Relaxed structures: RbH

In RbH, one Rb atom in 27 was replaced by Na, K or Ba. All runs used one cell of 54 atoms, in which the atoms and the lattice relaxed.

Na substituting for Rb in RbH (Fm-3m), 1 in 27, relaxed in r2SCAN (VASP):
{"group": "Fm-3m", "cell": {"a": 17.898}, "sites": [["H", "4b", 0, 0, 0.5], ["H", "24e", 0, 0, 0.1542], ["H", "32f", 0.1667, 0.1667, 0.1667], ["H", "48i", 0, 0.1663, 0.3337], ["Na", "4a", 0, 0, 0], ["Rb", "24e", 0, 0, 0.3323], ["Rb", "32f", 0.167, 0.167, 0.333], ["Rb", "48h", 0, 0.1647, 0.1647]]}

Na substituting for Rb in RbH (Fm-3m), 1 in 27, relaxed in PBEsol (Quantum ESPRESSO):
{"group": "Fm-3m", "cell": {"a": 17.669}, "sites": [["H", "4b", 0, 0, 0.5], ["H", "24e", 0, 0, 0.1549], ["H", "32f", 0.1667, 0.1667, 0.1667], ["H", "48i", 0, 0.1663, 0.3337], ["Na", "4a", 0, 0, 0], ["Rb", "24e", 0, 0, 0.3325], ["Rb", "32f", 0.167, 0.167, 0.333], ["Rb", "48h", 0, 0.1648, 0.1648]]}

K substituting for Rb in RbH (Fm-3m), 1 in 27, relaxed in r2SCAN (VASP):
{"group": "Fm-3m", "cell": {"a": 17.974}, "sites": [["H", "4b", 0, 0, 0.5], ["H", "24e", 0, 0, 0.1627], ["H", "32f", 0.1667, 0.1667, 0.1667], ["H", "48i", 0, 0.1665, 0.3335], ["K", "4a", 0, 0, 0], ["Rb", "24e", 0, 0, 0.3328], ["Rb", "32f", 0.1668, 0.1668, 0.3332], ["Rb", "48h", 0, 0.1661, 0.1661]]}

K substituting for Rb in RbH (Fm-3m), 1 in 27, relaxed in PBEsol (Quantum ESPRESSO):
{"group": "Fm-3m", "cell": {"a": 17.738}, "sites": [["H", "4b", 0, 0, 0.5], ["H", "24e", 0, 0, 0.1629], ["H", "32f", 0.1667, 0.1667, 0.1667], ["H", "48i", 0, 0.1665, 0.3335], ["K", "4a", 0, 0, 0], ["Rb", "24e", 0, 0, 0.3329], ["Rb", "32f", 0.1668, 0.1668, 0.3332], ["Rb", "48h", 0, 0.1661, 0.1661]]}

Ba substituting for Rb in RbH (Fm-3m), 1 in 27, relaxed in r2SCAN (VASP):
{"group": "Fm-3m", "cell": {"a": 18.002}, "sites": [["Ba", "4a", 0, 0, 0], ["H", "4b", 0, 0, 0.5], ["H", "24e", 0, 0, 0.1528], ["H", "32f", 0.1662, 0.1662, 0.1662], ["H", "48i", 0, 0.1662, 0.3338], ["Rb", "24e", 0, 0, 0.3331], ["Rb", "32f", 0.1669, 0.1669, 0.3331], ["Rb", "48h", 0, 0.1682, 0.1682]]}

Ba substituting for Rb in RbH (Fm-3m), 1 in 27, relaxed in PBEsol (Quantum ESPRESSO):
{"group": "Fm-3m", "cell": {"a": 17.767}, "sites": [["Ba", "4a", 0, 0, 0], ["H", "4b", 0, 0, 0.5], ["H", "24e", 0, 0, 0.1531], ["H", "32f", 0.1662, 0.1662, 0.1662], ["H", "48i", 0, 0.1662, 0.3338], ["Rb", "24e", 0, 0, 0.3333], ["Rb", "32f", 0.1669, 0.1669, 0.3331], ["Rb", "48h", 0, 0.1682, 0.1682]]}

Ba substituting for Rb in RbH (Fm-3m), 1 in 27, relaxed in LDA (GPAW):
{"group": "Fm-3m", "cell": {"a": 17.298}, "sites": [["Ba", "4a", 0, 0, 0], ["H", "4b", 0, 0, 0.5], ["H", "24e", 0, 0, 0.1554], ["H", "32f", 0.1662, 0.1662, 0.1662], ["H", "48i", 0, 0.1662, 0.3338], ["Rb", "24e", 0, 0, 0.3327], ["Rb", "32f", 0.1669, 0.1669, 0.3331], ["Rb", "48h", 0, 0.1685, 0.1685]]}
